Relaxed structures: Cu2HgGeS4

In Cu2HgGeS4, one Hg atom in 4 was replaced by Ag, In or Au. All runs used one cell of 32 atoms, in which the atoms and the lattice relaxed.

Cu2HgGeS4 (I-42m), relaxed in N12 (VASP):
{"group": "I-42m", "cell": {"a": 5.472, "c": 10.472}, "sites": [["Cu", "4d", 0, 0.5, 0.25], ["Ge", "2b", 0, 0, 0.5], ["Hg", "2a", 0, 0, 0], ["S", "8i", 0.2245, 0.2245, 0.366]]}

Ag substituting for Hg in Cu2HgGeS4 (I-42m), 1 in 4, relaxed in r2SCAN (VASP):
{"group": "I-4m2", "cell": {"a": 7.77, "c": 20.949}, "sites": [["Ag", "2a", 0, 0, 0], ["Cu", "16j", 0.2477, 0.2496, 0.8765], ["Ge", "4e", 0, 0, 0.2502], ["Ge", "4f", 0, 0.5, 0.5024], ["Hg", "2b", 0, 0, 0.5], ["Hg", "2c", 0, 0.5, 0.25], ["Hg", "2d", 0, 0.5, 0.75], ["S", "8i", 0, 0.2252, 0.1823], ["S", "8i", 0, 0.2253, 0.6819], ["S", "8i", 0, 0.2703, 0.9339], ["S", "8i", 0, 0.2761, 0.433]]}

Ag substituting for Hg in Cu2HgGeS4 (I-42m), 1 in 4, relaxed in PBEsol (GPAW):
{"group": "I-4m2", "cell": {"a": 7.713, "c": 20.959}, "sites": [["Ag", "2a", 0, 0, 0], ["Cu", "16j", 0.2473, 0.2497, 0.8763], ["Ge", "4e", 0, 0, 0.2503], ["Ge", "4f", 0, 0.5, 0.5022], ["Hg", "2b", 0, 0, 0.5], ["Hg", "2c", 0, 0.5, 0.25], ["Hg", "2d", 0, 0.5, 0.75], ["S", "8i", 0, 0.2276, 0.1816], ["S", "8i", 0, 0.228, 0.6811], ["S", "8i", 0, 0.2663, 0.9338], ["S", "8i", 0, 0.2737, 0.4323]]}

Ag substituting for Hg in Cu2HgGeS4 (I-42m), 1 in 4, relaxed in N12 (VASP):
{"group": "I-4m2", "cell": {"a": 7.721, "c": 20.871}, "sites": [["Ag", "2a", 0, 0, 0], ["Cu", "16j", 0.2472, 0.2494, 0.8765], ["Ge", "4e", 0, 0, 0.2504], ["Ge", "4f", 0, 0.5, 0.5024], ["Hg", "2b", 0, 0, 0.5], ["Hg", "2c", 0, 0.5, 0.25], ["Hg", "2d", 0, 0.5, 0.75], ["S", "8i", 0, 0.225, 0.1829], ["S", "8i", 0, 0.2253, 0.6822], ["S", "8i", 0, 0.2704, 0.9344], ["S", "8i", 0, 0.2764, 0.4335]]}

In substituting for Hg in Cu2HgGeS4 (I-42m), 1 in 4, relaxed in r2SCAN (VASP):
{"group": "I-4m2", "cell": {"a": 7.846, "c": 20.867}, "sites": [["Cu", "16j", 0.2483, 0.2495, 0.1253], ["Ge", "4e", 0, 0, 0.2512], ["Ge", "4f", 0, 0.5, 0.0019], ["Hg", "2b", 0, 0, 0.5], ["Hg", "2c", 0, 0.5, 0.25], ["Hg", "2d", 0, 0.5, 0.75], ["In", "2a", 0, 0, 0], ["S", "8i", 0, 0.2238, 0.1831], ["S", "8i", 0, 0.2261, 0.6815], ["S", "8i", 0, 0.271, 0.9333], ["S", "8i", 0, 0.2744, 0.4313]]}

In substituting for Hg in Cu2HgGeS4 (I-42m), 1 in 4, relaxed in PBEsol (GPAW):
{"group": "I-4m2", "cell": {"a": 7.791, "c": 20.881}, "sites": [["Cu", "16j", 0.248, 0.2492, 0.1253], ["Ge", "4e", 0, 0, 0.2513], ["Ge", "4f", 0, 0.5, 0.0018], ["Hg", "2b", 0, 0, 0.5], ["Hg", "2c", 0, 0.5, 0.25], ["Hg", "2d", 0, 0.5, 0.75], ["In", "2a", 0, 0, 0], ["S", "8i", 0, 0.2266, 0.1825], ["S", "8i", 0, 0.2293, 0.6808], ["S", "8i", 0, 0.2681, 0.9323], ["S", "8i", 0, 0.2711, 0.4306]]}

In substituting for Hg in Cu2HgGeS4 (I-42m), 1 in 4, relaxed in N12 (VASP):
{"group": "I-4m2", "cell": {"a": 7.795, "c": 20.797}, "sites": [["Cu", "16j", 0.248, 0.249, 0.1254], ["Ge", "4e", 0, 0, 0.2515], ["Ge", "4f", 0, 0.5, 0.0019], ["Hg", "2b", 0, 0, 0.5], ["Hg", "2c", 0, 0.5, 0.25], ["Hg", "2d", 0, 0.5, 0.75], ["In", "2a", 0, 0, 0], ["S", "8i", 0, 0.2231, 0.1836], ["S", "8i", 0, 0.2261, 0.6819], ["S", "8i", 0, 0.2713, 0.9338], ["S", "8i", 0, 0.2745, 0.4317]]}

Au substituting for Hg in Cu2HgGeS4 (I-42m), 1 in 4, relaxed in r2SCAN (VASP) (doubtful):
{"group": "I-4m2", "cell": {"a": 7.766, "c": 20.929}, "sites": [["Au", "2a", 0, 0, 0], ["Cu", "16j", 0.2456, 0.2495, 0.8766], ["Ge", "4e", 0, 0, 0.2506], ["Ge", "4f", 0, 0.5, 0.5008], ["Hg", "2b", 0, 0, 0.5], ["Hg", "2c", 0, 0.5, 0.25], ["Hg", "2d", 0, 0.5, 0.75], ["S", "8i", 0, 0.2246, 0.1825], ["S", "8i", 0, 0.226, 0.6814], ["S", "8i", 0, 0.2686, 0.9354], ["S", "8i", 0, 0.2753, 0.4324]]}

Au substituting for Hg in Cu2HgGeS4 (I-42m), 1 in 4, relaxed in PBEsol (GPAW):
{"group": "I-4m2", "cell": {"a": 7.706, "c": 20.979}, "sites": [["Au", "2a", 0, 0, 0], ["Cu", "16j", 0.2466, 0.2495, 0.8762], ["Ge", "4e", 0, 0, 0.2505], ["Ge", "4f", 0, 0.5, 0.5013], ["Hg", "2b", 0, 0, 0.5], ["Hg", "2c", 0, 0.5, 0.25], ["Hg", "2d", 0, 0.5, 0.75], ["S", "8i", 0, 0.2274, 0.1817], ["S", "8i", 0, 0.2284, 0.6809], ["S", "8i", 0, 0.2653, 0.9342], ["S", "8i", 0, 0.2732, 0.432]]}

Au substituting for Hg in Cu2HgGeS4 (I-42m), 1 in 4, relaxed in N12 (VASP):
{"group": "I-4m2", "cell": {"a": 7.722, "c": 20.826}, "sites": [["Au", "2a", 0, 0, 0], ["Cu", "16j", 0.2453, 0.2492, 0.8766], ["Ge", "4e", 0, 0, 0.2511], ["Ge", "4f", 0, 0.5, 0.5005], ["Hg", "2b", 0, 0, 0.5], ["Hg", "2c", 0, 0.5, 0.25], ["Hg", "2d", 0, 0.5, 0.75], ["S", "8i", 0, 0.2239, 0.1832], ["S", "8i", 0, 0.2262, 0.6817], ["S", "8i", 0, 0.2693, 0.9361], ["S", "8i", 0, 0.2755, 0.4327]]}
